Crystal record: CaAuZn3 (I4mm)

This crystal was modelled from SrAuZn3 (I4mm) by replacing Sr by Ca.

r2SCAN: meta-GGA DFT (our DFT code), gave the structure
HSE06: hybrid DFT (our DFT code), relaxed for itself

Computing times, on virtual CPUs of a shared AMD EPYC server
Method | k-points | One run
r2SCAN (our DFT code) | 9×9×9 | 62 s on 1 CPU
r2SCAN+SOC (our DFT code) | 9×9×9 | 2.2 min on 1 CPU
HSE06 (our DFT code) | 7×7×7 | 65 s on 4 CPUs
One run is the wall time to compute the 5-atom cell from scratch, at fixed geometry with those k-points, plus any analysis of its bands, orbitals and charges, which differs between methods.

The plasma energy is the unscreened one, from the bands' slopes on the Fermi surface, which was sampled on a fine grid of its own, and not on the k-mesh. It is not the plasmon's energy, which is shifted by transitions between bands. Among metals that have been measured, Drude fits to optical data mostly come within 10% of such values for simple and noble metals. They are up to about 40% lower for transition metals and their compounds, and lower still for strongly correlated ones. The mean over directions is a root mean square. Spin-orbit coupling can matter with Au: in tests on metals with 5d elements, it lowered the plasma energy by 5% typically and 17% at most. The product ρλ of resistivity and mean free path follows from the Fermi surface alone, which was sampled on a fine grid of its own, and not on the k-mesh. It assumes one mean free path λ for all electrons, and gives neither ρ nor λ by itself. The smaller it is, the less resistivity a thin film's or wire's surfaces add. As a guide to real films it is rough: among metals that have been measured, fits to resistivity against thickness match it for some, and are larger for most, at times tenfold. The mean over directions is a harmonic one, and can be far from the value in any one direction: here the values in the basal plane and along c differ by a factor of up to 1.6. Spin-orbit coupling can matter with Au: in tests on W and Pt, it raised ρλ by 10 to 25%. HSE06 tends to make a metal's bands too wide and its moments too large, so a GGA is often nearer to measurement.

Property | r2SCAN | HSE06
Formation energy (eV/atom) | −0.407 | −0.356
Volume per atom (Å³) | 19.24 | 19.91
Drude plasma energy (mean over directions), in eV | 6.61 | n/a
Resistivity times mean free path, ρλ (mean over directions), in 10⁻¹⁶ Ω m² | 10.0 | n/a

It has no band gap in r2SCAN. It has none in HSE06 either. VdW-DF2 in the program VASP disagrees on the volume per atom, giving 22.01 Å³.

At 0 K, PBEsol in our DFT code finds no imaginary vibration in a supercell of 135 atoms.

data_CaAuZn3
_symmetry_space_group_name_H-M 'I4mm'
_symmetry_Int_Tables_number 107
_cell_length_a 4.139
_cell_length_b 4.139
_cell_length_c 11.23
_cell_angle_alpha 90
_cell_angle_beta 90
_cell_angle_gamma 90
loop_
_atom_site_label
_atom_site_fract_x
_atom_site_fract_y
_atom_site_fract_z
Zn1 0 0 0.3822
Zn2 0 0.5 0.2527
Ca1 0 0 0.9994
Au1 0 0 0.6083